Relaxed structures: ZrTiIr

In ZrTiIr, every Ir atom was replaced by Cu, Pt or Au. Each began in the structure of ZrTiIr, and the atoms and the lattice relaxed within its symmetry.

ZrTiCu (Imma), relaxed in PBEsol:
{"group": "Imma", "cell": {"a": 5.197, "b": 5.205, "c": 7.361}, "sites": [["Cu", "4d", 0.25, 0.25, 0.75], ["Ti", "4b", 0, 0, 0.5], ["Zr", "4e", 0, 0.25, 0.1265]]}

ZrTiPt (Imma), relaxed in PBEsol:
{"group": "Imma", "cell": {"a": 5.247, "b": 5.392, "c": 7.379}, "sites": [["Pt", "4a", 0, 0, 0], ["Ti", "4c", 0.25, 0.25, 0.25], ["Zr", "4e", 0, 0.25, 0.6256]]}

ZrTiAu (Imma), relaxed in PBEsol:
{"group": "Imma", "cell": {"a": 5.203, "b": 5.582, "c": 7.573}, "sites": [["Au", "4a", 0, 0, 0], ["Ti", "4c", 0.25, 0.25, 0.25], ["Zr", "4e", 0, 0.25, 0.6228]]}

ZrTiAu (Imma), held on the lattice of ZrTiIr, relaxed in r2SCAN:
{"group": "Imma", "cell": {"a": 5.374, "b": 5.509, "c": 7.092}, "sites": [["Au", "4a", 0, 0, 0], ["Ti", "4c", 0.25, 0.25, 0.25], ["Zr", "4e", 0, 0.25, 0.622]]}

ZrTiAu (Imma), held on the lattice of ZrTiIr, relaxed in PBEsol:
{"group": "Imma", "cell": {"a": 5.293, "b": 5.461, "c": 7.085}, "sites": [["Au", "4a", 0, 0, 0], ["Ti", "4c", 0.25, 0.25, 0.25], ["Zr", "4e", 0, 0.25, 0.6217]]}
